LiAlPtSn (F-43m)

LiAlPtSn was derived from LiMgPtSn (F-43m) by replacing Mg by Al.

Method
VASP relaxed the cell in PBEsol, with PBE PAW potentials (Li_sv, Al, Sn_d, Pt), a 520 eV cutoff, Gaussian smearing of 0.1 eV. A copy was also relaxed with the machine-learned potential MACE-MPA-0 and LDA (Quantum ESPRESSO).

Computing times, on virtual CPUs of a shared Intel Xeon server
Method | k-points | One run
PBEsol (VASP) | 11×11×11 | not given
LDA (Quantum ESPRESSO) | 11×11×11 | 2.3 min on 1 CPU
MACE-MPA-0 | n/a | under 1 s on 1 CPU
One run is the wall time to compute the 4-atom cell from scratch, at fixed geometry with those k-points, plus any analysis of its bands, orbitals and charges, which differs between methods.

The Fermi velocity is from interpolated bands, which at times puts it 10 to 20% too low. The density of states is a broadened average over interpolated bands, and can be 20% or more from the value at the Fermi level itself.

Properties
Formation energy (eV/atom): PBEsol gives −0.555, MACE-MPA-0 gives −0.518, LDA gives −0.576
Volume per atom (Å³): PBEsol gives 15.99, MACE-MPA-0 gives 16.60, LDA gives 15.57
Bulk modulus (GPa): PBEsol gives 109, MACE-MPA-0 gives 87
Density of states at E_F (states/eV per atom): PBEsol gives 0.24, LDA gives 0.24
Shear modulus (GPa): PBEsol gives 22, MACE-MPA-0 gives 9
Debye temperature from elasticity (K): PBEsol gives 209, MACE-MPA-0 gives 135
Highest phonon at Γ (cm⁻¹): PBEsol gives 335, MACE-MPA-0 gives 308
Mean Fermi velocity (10⁵ m/s): PBEsol gives 6.9, LDA gives 6.8

It has no band gap in PBEsol.

Stability
At 0 K, PBEsol finds no imaginary vibration at the zone centre, though MACE-MPA-0 finds it unstable, with imaginary vibration in a supercell of 32 atoms (down to 50i cm⁻¹).

Structure
The crystal is cubic (F-43m). Its primitive cell in fractional coordinates:
a, b, c = 4.489, 4.489, 4.489 Å; α, β, γ = 60°, 60°, 60°
Li 0.75 0.75 0.75
Al 0.5 0.5 0.5
Sn 0 0 0
Pt 0.25 0.25 0.25